Relaxed structures: HfO2

One point defect at a time was put into HfO2: O vacancy (4-fold site); Hf vacancy; O interstitial. The perfect cell has 24 atoms. Its lattice was held, and the atoms relaxed.

A neutral O interstitial in HfO2 (P21/c), 24-atom cell, relaxed in PBE (VASP):
25
Lattice="4.2502 0 5.2441 -5.1406 5.1897 0.0061 -5.1406 -5.1897 0.0061" pbc="T T T"
O -2.334 1.297 0.15
O -7.497 1.338 0.16
O -0.504 -0.974 0.732
O -5.668 -0.823 0.907
Hf -9.098 0.14 1.125
Hf -3.938 0.246 1.162
Hf -1.743 -2.386 1.58
Hf -1.677 2.794 1.555
O -5.139 -3.541 1.853
O -5.165 1.735 1.932
O -3.244 3.862 2.541
O -3.266 -1.274 2.564
O -2.848 -4.012 2.742
O -2.823 1.245 2.798
O -0.679 -1.173 3.13
O -0.931 3.431 3.425
Hf -4.362 -2.847 3.755
Hf -4.379 2.351 3.778
O -1.325 -2.251 3.945
Hf 3.01 -0.277 4.151
Hf -2.192 -0.174 4.273
O -5.485 0.726 4.452
O -0.481 0.977 4.588
O -3.731 -1.362 5.193
O 1.367 -1.346 5.173
